Relaxed structures: HfTe3

In HfTe3, a fraction x of the Hf atoms was replaced by Ti. Every composition used one cell of 24 atoms with 6 of these sites, and the atoms and the lattice relaxed.

HfTe3 (P-1), relaxed in rVV10:
{"group": "P-1", "cell": {"a": 3.953, "b": 6.021, "c": 10.262, "alpha": 97.55, "beta": 90.08, "gamma": 90.12}, "sites": [["Hf", "2i", 0.2506, 0.787, 0.6686], ["Te", "2i", 0.2484, 0.9327, 0.1696], ["Te", "2i", 0.2493, 0.4137, 0.1637], ["Te", "2i", 0.2504, 0.2629, 0.5516]]}

HfTe3 (P-1), relaxed in r2SCAN+D3(BJ):
{"group": "P-1", "cell": {"a": 3.916, "b": 5.884, "c": 10.188, "alpha": 97.71, "beta": 90.01, "gamma": 90.43}, "sites": [["Hf", "2i", 0.2503, 0.7882, 0.6665], ["Te", "2i", 0.2481, 0.9315, 0.1712], ["Te", "2i", 0.2502, 0.4102, 0.1655], ["Te", "2i", 0.2502, 0.2628, 0.5509]]}

Hf2TiTe9 (P-1), relaxed in r2SCAN+D3(BJ):
{"group": "P-1", "cell": {"a": 7.052, "b": 9.673, "c": 10.828, "alpha": 101.91, "beta": 107.49, "gamma": 93.9}, "sites": [["Hf", "2i", 0.3294, 0.5426, 0.6668], ["Hf", "2i", 0.3349, 0.1231, 0.3333], ["Te", "2i", 0.0551, 0.3172, 0.4509], ["Te", "2i", 0.0725, 0.0081, 0.8261], ["Te", "2i", 0.0829, 0.4925, 0.8314], ["Te", "2i", 0.2429, 0.8317, 0.168], ["Te", "2i", 0.2603, 0.3299, 0.1684], ["Te", "2i", 0.2709, 0.0078, 0.5488], ["Te", "2i", 0.3903, 0.6542, 0.448], ["Te", "2i", 0.3964, 0.3306, 0.8248], ["Te", "2i", 0.4225, 0.8328, 0.8382], ["Ti", "2i", 0.0038, 0.7907, 0.3333]]}

HfTiTe6 (P1), relaxed in r2SCAN+D3(BJ):
24
Lattice="-5.8896 3.8485 -0.0176 5.8537 7.6411 0.0075 1.3936 -3.8254 -9.983" pbc="T T T"
Te -2.335 0.911 -8.354
Te 0.767 1.012 -8.277
Te 3.552 1.008 -8.336
Te 6.622 4.708 -8.263
Te 3.522 4.783 -8.264
Te 0.76 4.787 -8.201
Hf -3.713 2.887 -6.677
Ti 2.157 2.879 -6.655
Ti 2.159 6.691 -6.658
Te -0.783 -0.908 -5.502
Te -0.795 2.834 -5.502
Te -0.814 6.708 -5.535
Te 2.168 1.002 -4.507
Te 2.15 4.787 -4.534
Te 2.142 8.569 -4.514
Ti -0.792 0.963 -3.329
Hf -0.8 4.789 -3.33
Hf 5.068 4.784 -3.319
Te -5.242 2.95 -1.765
Te -2.203 2.827 -1.69
Te 0.622 2.828 -1.735
Te 0.63 6.715 -1.679
Te 3.675 6.744 -1.671
Te -2.225 6.713 -1.62

HfTi5Te18 (P1), relaxed in r2SCAN+D3(BJ):
24
Lattice="-5.8821 3.7801 -0.0011 5.8593 7.5242 -0.006 1.4137 -3.7646 -9.9044" pbc="T T T"
Te -2.322 0.941 -8.259
Te 0.79 -2.824 -8.166
Te 0.785 0.935 -8.166
Te 3.554 0.942 -8.247
Te 0.769 4.713 -8.164
Te 3.538 4.71 -8.248
Ti -3.678 2.83 -6.613
Ti 2.185 2.826 -6.612
Ti 2.178 6.598 -6.612
Te -0.789 2.781 -5.466
Te -0.796 6.649 -5.466
Te -0.785 -0.94 -5.431
Te 2.183 0.938 -4.495
Te 2.172 4.711 -4.493
Te 2.179 8.478 -4.504
Ti -0.78 0.933 -3.296
Hf -0.789 4.716 -3.293
Ti 5.065 4.717 -3.296
Te 0.62 10.362 -1.773
Te 0.648 2.774 -1.696
Te 3.696 6.595 -1.687
Te 0.645 6.663 -1.705
Te -2.186 2.775 -1.627
Te -2.19 6.652 -1.622

TiTe3 (P-1), relaxed in rVV10:
{"group": "P-1", "cell": {"a": 3.785, "b": 6.017, "c": 10.076, "alpha": 81.73, "beta": 89.91, "gamma": 89.98}, "sites": [["Te", "2i", 0.2487, 0.4098, 0.8356], ["Te", "2i", 0.2488, 0.9367, 0.824], ["Te", "2i", 0.2505, 0.2674, 0.4526], ["Ti", "2i", 0.2508, 0.7811, 0.3306]]}
